Relaxed structures: Co3Ni2Si10

In Co3Ni2Si10, every Co atom was replaced by Mo or Ir. Each began in the structure of Co3Ni2Si10, and the atoms and the lattice relaxed within its symmetry.

Co3Ni2Si10 (I4/mmm), relaxed in LAK (VASP):
{"group": "I4/mmm", "cell": {"a": 3.792, "c": 26.801}, "sites": [["Co", "2a", 0, 0, 0], ["Co", "4e", 0, 0, 0.1995], ["Ni", "4e", 0, 0, 0.4], ["Si", "4d", 0, 0.5, 0.25], ["Si", "8g", 0, 0.5, 0.0492], ["Si", "8g", 0, 0.5, 0.1514]]}

Mo3Ni2Si10 (I4/mmm), relaxed in LAK (VASP):
{"group": "I4/mmm", "cell": {"a": 3.552, "c": 34.828}, "sites": [["Mo", "2a", 0, 0, 0], ["Mo", "4e", 0, 0, 0.1955], ["Ni", "4e", 0, 0, 0.4022], ["Si", "4d", 0, 0.5, 0.25], ["Si", "8g", 0, 0.5, 0.0542], ["Si", "8g", 0, 0.5, 0.1413]]}

Ir3Ni2Si10 (I4/mmm), relaxed in LAK (VASP):
{"group": "I4/mmm", "cell": {"a": 3.952, "c": 27.833}, "sites": [["Ir", "2a", 0, 0, 0], ["Ir", "4e", 0, 0, 0.1963], ["Ni", "4e", 0, 0, 0.4014], ["Si", "4d", 0, 0.5, 0.25], ["Si", "8g", 0, 0.5, 0.0517], ["Si", "8g", 0, 0.5, 0.1456]]}

Mo3Ni2Si10 (I4/mmm), held on the lattice of Co3Ni2Si10, relaxed in PBE (VASP):
{"group": "I4/mmm", "cell": {"a": 3.799, "c": 26.908}, "sites": [["Mo", "2a", 0, 0, 0], ["Mo", "4e", 0, 0, 0.1959], ["Ni", "4e", 0, 0, 0.4021], ["Si", "4d", 0, 0.5, 0.25], ["Si", "8g", 0, 0.5, 0.0534], ["Si", "8g", 0, 0.5, 0.1426]]}

Mo3Ni2Si10 (I4/mmm), held on the lattice of Co3Ni2Si10, relaxed in LAK (VASP):
{"group": "I4/mmm", "cell": {"a": 3.791, "c": 26.802}, "sites": [["Mo", "2a", 0, 0, 0], ["Mo", "4e", 0, 0, 0.1961], ["Ni", "4e", 0, 0, 0.4021], ["Si", "4d", 0, 0.5, 0.25], ["Si", "8g", 0, 0.5, 0.0535], ["Si", "8g", 0, 0.5, 0.1424]]}
